Relaxed structures: BaCu6As2

The amount of Ge in BaCu6As2 was varied, by putting it in place of one As atom in cells of 36 and 18 atoms. In each cell the atoms and the lattice relaxed.

Ge substituting for As in BaCu6As2 (P4/mmm), 12.5% Ge, relaxed in r2SCAN:
{"group": "I4mm", "cell": {"a": 8.318, "c": 17.618}, "sites": [["As", "2a", 0, 0, 0.1485], ["As", "2a", 0, 0, 0.3517], ["As", "2a", 0, 0, 0.6504], ["As", "4b", 0, 0.5, 0.1476], ["As", "4b", 0, 0.5, 0.3525], ["Ba", "8c", 0.2491, 0.2491, 0.2495], ["Cu", "2a", 0, 0, 0.4997], ["Cu", "2a", 0, 0, 0.9995], ["Cu", "4b", 0, 0.5, 0.0006], ["Cu", "8c", 0.2494, 0.2494, 0.9997], ["Cu", "8d", 0, 0.2484, 0.5784], ["Cu", "8d", 0, 0.2493, 0.0784], ["Cu", "8d", 0, 0.2499, 0.4218], ["Cu", "8d", 0, 0.2499, 0.9212], ["Ge", "2a", 0, 0, 0.8528]]}

Ge substituting for As in BaCu6As2 (P4/mmm), 12.5% Ge, relaxed in PBEsol:
{"group": "I4mm", "cell": {"a": 8.257, "c": 17.28}, "sites": [["As", "2a", 0, 0, 0.154], ["As", "2a", 0, 0, 0.6516], ["As", "2a", 0, 0, 0.8488], ["As", "4b", 0, 0.5, 0.1507], ["As", "4b", 0, 0.5, 0.3492], ["Ba", "8c", 0.2487, 0.2487, 0.7495], ["Cu", "2a", 0, 0, 0.4995], ["Cu", "2a", 0, 0, 0.9997], ["Cu", "4b", 0, 0.5, 0.0006], ["Cu", "8c", 0.2493, 0.2493, 0.4997], ["Cu", "8d", 0, 0.2483, 0.0803], ["Cu", "8d", 0, 0.2493, 0.5803], ["Cu", "8d", 0, 0.2499, 0.4193], ["Cu", "8d", 0, 0.2501, 0.9201], ["Ge", "2a", 0, 0, 0.3487]]}

Ge substituting for As in BaCu6As2 (P4/mmm), 12.5% Ge, relaxed in HSE06:
{"group": "I4mm", "cell": {"a": 8.482, "c": 17.38}, "sites": [["As", "2a", 0, 0, 0.1513], ["As", "2a", 0, 0, 0.6497], ["As", "2a", 0, 0, 0.852], ["As", "4b", 0, 0.5, 0.1479], ["As", "4b", 0, 0.5, 0.3521], ["Ba", "8c", 0.2487, 0.2487, 0.7493], ["Cu", "2a", 0, 0, 0.4998], ["Cu", "2a", 0, 0, 0.9999], ["Cu", "4b", 0, 0.5, 0.0007], ["Cu", "8c", 0.2493, 0.2493, 0.4995], ["Cu", "8d", 0, 0.2483, 0.0814], ["Cu", "8d", 0, 0.2489, 0.581], ["Cu", "8d", 0, 0.2496, 0.4185], ["Cu", "8d", 0, 0.2501, 0.9189], ["Ge", "2a", 0, 0, 0.3512]]}

Ge substituting for As in BaCu6As2 (P4/mmm), 25% Ge, relaxed in r2SCAN:
18
Lattice="-4.161 4.161 0 -4.161 -4.161 0 0 -4.161 8.8164" pbc="T T T"
As -6.241 -2.08 1.817
Ge -2.08 -2.08 1.829
Cu -4.163 -2.08 3.035
Cu -6.241 -0.002 3.035
Cu -2.08 0.002 3.035
Cu -4.159 2.08 3.035
Cu -4.161 -4.161 4.398
Cu -6.241 -2.08 4.428
Cu -2.08 -2.08 4.402
Cu -4.161 0 4.398
Cu -4.171 -6.241 5.782
Cu -6.241 -4.171 5.782
Cu -2.08 -4.151 5.782
Cu -4.151 -2.08 5.782
As -6.241 -2.08 7.011
As -2.08 -2.08 7.037
Ba -4.161 -4.161 8.788
Ba -4.161 0 8.788

Ge substituting for As in BaCu6As2 (P4/mmm), 25% Ge, relaxed in PBEsol:
18
Lattice="-4.1309 4.1309 0 -4.1309 -4.1309 0 0 -4.1309 8.6407" pbc="T T T"
As -6.196 -2.065 1.721
Ge -2.065 -2.065 1.725
Cu -4.133 -2.065 2.944
Cu -6.196 -0.003 2.944
Cu -2.065 0.003 2.944
Cu -4.128 2.065 2.944
Cu -4.131 -4.131 4.312
Cu -6.196 -2.065 4.338
Cu -2.065 -2.065 4.315
Cu -4.131 0 4.312
Cu -4.138 -6.196 5.699
Cu -6.196 -4.138 5.699
Cu -2.065 -4.123 5.699
Cu -4.123 -2.065 5.699
As -6.196 -2.065 6.937
As -2.065 -2.065 6.951
Ba -4.131 -4.131 8.612
Ba -4.131 0 8.612

Ge substituting for As in BaCu6As2 (P4/mmm), 25% Ge, relaxed in HSE06:
18
Lattice="-4.2543 4.2543 0 -4.2543 -4.2543 0 0 -4.2543 8.6589" pbc="T T T"
As -6.381 -2.127 1.789
Ge -2.127 -2.127 1.778
Cu -4.252 -2.127 2.921
Cu -6.381 0.002 2.921
Cu -2.127 -0.002 2.921
Cu -4.256 2.127 2.921
Cu -4.254 -4.254 4.309
Cu -6.381 -2.127 4.349
Cu -2.127 -2.127 4.33
Cu -4.254 0 4.309
Cu -4.266 -6.381 5.735
Cu -6.381 -4.266 5.735
Cu -2.127 -4.243 5.735
Cu -4.243 -2.127 5.735
As -6.381 -2.127 6.9
As -2.127 -2.127 6.932
Ba -4.254 -4.254 8.635
Ba -4.254 0 8.635
